Ga3Al2Bi5 (I-4m2)

This crystal was built from Ga3Al2Sb5 (I-4m2; itself made from GaSb by substitution) by replacing Sb by Bi.

Structure relaxed by r2SCAN in our DFT code. Relaxed separately: PBEsol (our DFT code) and the machine-learned potential PET-MAD-S 1.6.

Computing times, on virtual CPUs of a shared AMD EPYC server
Method | k-points | One run
r2SCAN (our DFT code) | 8×8×8 | 3.1 min on 1 CPU
PBEsol (our DFT code) | 8×8×8 | 1.8 min on 1 CPU
HLE17 (VASP) | 8×8×8 | not given
r2SCAN+D3(BJ) (our DFT code) | 8×8×8 | 68 s on 2 CPUs
HSE06 (our DFT code) | 8×8×8 | 2 min on 16 CPUs
PET-MAD-S 1.6 | n/a | under 1 s on 1 CPU
One run is the wall time to compute the 10-atom cell from scratch, at fixed geometry with those k-points, plus any analysis of its bands, orbitals and charges, which differs between methods.

The density of states is a broadened average over interpolated bands, and can be 20% or more from the value at the Fermi level itself.

data_Ga3Al2Bi5
_symmetry_space_group_name_H-M 'I-4m2'
_symmetry_Int_Tables_number 119
_cell_length_a 4.502
_cell_length_b 4.502
_cell_length_c 31.742
_cell_angle_alpha 90
_cell_angle_beta 90
_cell_angle_gamma 90
loop_
_atom_site_label
_atom_site_fract_x
_atom_site_fract_y
_atom_site_fract_z
Al1 0 0 0.3999
Ga1 0 0 0
Ga2 0 0 0.2002
Bi1 0 0.5 0.0499
Bi2 0.5 0 0.1502
Bi3 0 0.5 0.25

Formation energy (eV/atom): r2SCAN gives −0.012, PBEsol gives 0.078, PET-MAD-S 1.6 gives −0.015
Volume per atom (Å³): r2SCAN gives 32.17, PBEsol gives 31.88, PET-MAD-S 1.6 gives 32.23
Bulk modulus (GPa): PBEsol gives 42, PET-MAD-S 1.6 gives 43
Density of states at E_F (states/eV per atom): r2SCAN gives 0.04, PBEsol gives 0.08
Shear modulus (GPa): PBEsol gives 21, PET-MAD-S 1.6 gives 24
Debye temperature from elasticity (K): PBEsol gives 182, PET-MAD-S 1.6 gives 196
Highest phonon at Γ (cm⁻¹): r2SCAN gives 301, PBEsol gives 294, PET-MAD-S 1.6 gives 300

It has no band gap in r2SCAN, and the states at the Fermi level are mainly Bi p. It has none in HSE06 either.

At 0 K, r2SCAN finds no imaginary vibration at the zone centre.